Relaxed structures: La2ScAlO6

Hydrostatic pressure was applied to La2ScAlO6. The atoms and the lattice relaxed at each pressure.

La2ScAlO6 (P4/mmm), at 4.5 GPa, relaxed in PBEsol (Quantum ESPRESSO):
{"group": "P4/mmm", "cell": {"a": 3.897, "c": 7.67}, "sites": [["Al", "1a", 0, 0, 0], ["La", "2h", 0.5, 0.5, 0.2424], ["O", "2e", 0, 0.5, 0.5], ["O", "2f", 0, 0.5, 0], ["O", "2g", 0, 0, 0.2353], ["Sc", "1b", 0, 0, 0.5]]}
